Crystal record: Pd6AgAu3Sn2 (Cm)

Pd6AgAu3Sn2 was derived from Pd3Ag2Sn (Cmmm) by replacing 75% of the Ag by Au in an ordered pattern.

Method
We optimised the atoms and lattice with plane-wave r2SCAN, keeping the symmetry. For comparison we relaxed it with PBEsol and the machine-learned potential MACE-MPA-0.

Computing times, on virtual CPUs of a shared AMD EPYC server
Method | k-points | One run
r2SCAN | 6×6×5 | 3.4 min on 1 CPU
PBEsol | 6×6×5 | 1.9 min on 1 CPU
MACE-MPA-0 | n/a | under 1 s on 1 CPU
PBEsol+DMFT (w2dynamics) | 6×6×6 | not given
One run is the wall time to compute the 12-atom cell from scratch, at fixed geometry with those k-points, plus any analysis of its bands, orbitals and charges, which differs between methods. DMFT's k-points and times are for primitive cells, which can have fewer atoms, and one run covers its bands and all the iterations of its loop.

The density of states is a broadened average over interpolated bands, and can be 20% or more from the value at the Fermi level itself.

Structure
data_Pd6AgAu3Sn2
_symmetry_space_group_name_H-M 'Cm'
_symmetry_Int_Tables_number 8
_cell_length_a 8.478
_cell_length_b 7.616
_cell_length_c 6.514
_cell_angle_alpha 90
_cell_angle_beta 108.9
_cell_angle_gamma 90
loop_
_atom_site_label
_atom_site_fract_x
_atom_site_fract_y
_atom_site_fract_z
Pd1 0.2499 0.2554 0.9999
Pd2 0.4205 0.2479 0.6816
Pd3 0.0797 0.2487 0.3188
Ag1 0.8368 0 0.3465
Au1 0.3351 0 0.341
Au2 0.1633 0 0.6581
Au3 0.6648 0 0.6534
Sn1 0.0014 0 0.9975
Sn2 0.4983 0 0.0027

Stability
At 0 K, r2SCAN finds no imaginary vibration at the zone centre. Its r2SCAN energy of mixing from Pd3Ag2Sn and Pd3Au2Sn in the Cmmm structure is −4 meV/atom.

Properties
Property | Method and value
Formation energy (eV/atom) | r2SCAN gives −0.319, PBEsol gives −0.337, MACE-MPA-0 gives −0.313
Volume per atom (Å³) | r2SCAN gives 16.58, PBEsol gives 16.15, MACE-MPA-0 gives 17.06
Bulk modulus (GPa) | PBEsol gives 168, MACE-MPA-0 gives 128
Density of states within 0.4 eV of E_F (states/eV per atom) | r2SCAN gives 0.30, PBEsol gives 0.32
Shear modulus (GPa) | PBEsol gives 49, MACE-MPA-0 gives 37

It has no band gap in r2SCAN. Dynamical mean-field theory (PBEsol+DMFT in w2dynamics; U = 5.1 eV and J = 0.7 eV on Pd d) describes the paramagnet at 600 K. Such results depend on U and J. The paramagnet is a Fermi liquid. It has a mass enhancement of 1.0 and no large unscreened d moment.